Monoclinic GaBiSe from first principles

GaBiSe was derived from InBiS (C2/m) by replacing In by Ga, then replacing S by Se.

Method
The geometry is from HSE06+D3 (VASP, 450 eV cutoff) under symmetry constraints. Single-point runs followed with rSCAN (VASP) and MS0 (VASP). Values from r2SCAN+D3(BJ) (VASP) follow a separate relaxation.

Computing times, on virtual CPUs of a shared Intel Xeon server
Method | k-points | One run
HSE06+D3 (VASP) | 4×4×2 | 7.8 min on 16 CPUs
r2SCAN+D3(BJ) (VASP) | 10×10×5 | 4.1 min on 6 CPUs
rSCAN (VASP) | 10×10×5 | 12 min on 2 CPUs
MS0 (VASP) | 10×10×5 | 6.7 min on 4 CPUs
HSEsol (VASP) | 4×4×2 | 7.7 min on 12 CPUs
One run is the wall time to compute the 6-atom cell from scratch, at fixed geometry with those k-points, plus any analysis of its bands, orbitals and charges, which differs between methods. Semilocal runs correct the energies, forces and stresses of HSE06+D3 (VASP) and HSEsol (VASP) for a coarse k-mesh, and a single run's time leaves them out.

Spin-orbit coupling is left out of the properties listed below, though the crystal holds Bi. HSE06+D3 (VASP): In tests on layered crystals, this functional mostly had a layer's own lattice within 1%, but put the layers 2 to 3% too far apart. MS0 is the first meta-GGA “made simple”. MS0 typically makes a semiconductor's gap 0.6 eV too narrow. The HSE06+D3 k-mesh is coarse, which can put its gap about 0.05 eV off.

Properties
Property | Method and value
Band gap (eV) | HSE06+D3 gives 0.84, r2SCAN+D3(BJ) gives 0.45, rSCAN gives 0.51, MS0 gives 0.39
Formation energy (eV/atom) | r2SCAN+D3(BJ) gives −0.382
Volume per atom (Å³) | HSE06+D3 gives 29.42, r2SCAN+D3(BJ) gives 28.70
Harmonic-mean electron mass (m_e) | r2SCAN+D3(BJ) gives 0.212, MS0 gives 0.218
Harmonic-mean hole mass (m_e) | r2SCAN+D3(BJ) gives 0.19, MS0 gives 0.17

In HSE06+D3 the gap is nearly direct; the conduction edge is mainly Ga s and Se p. Rev-vdW-DF2 in the program VASP disagrees on the band gap, giving 0.13 eV.

Structure
The crystal is monoclinic (C2/m). Its primitive cell in fractional coordinates:
a, b, c = 6.572, 6.572, 7.604 Å; α, β, γ = 110.47°, 110.47°, 35.29°
Se 0.3846 0.3846 0.1072
Se 0.6154 0.6154 0.8928
Ga 0.1852 0.1852 0.108
Ga 0.8148 0.8148 0.892
Bi 0.1547 0.1547 0.441
Bi 0.8453 0.8453 0.559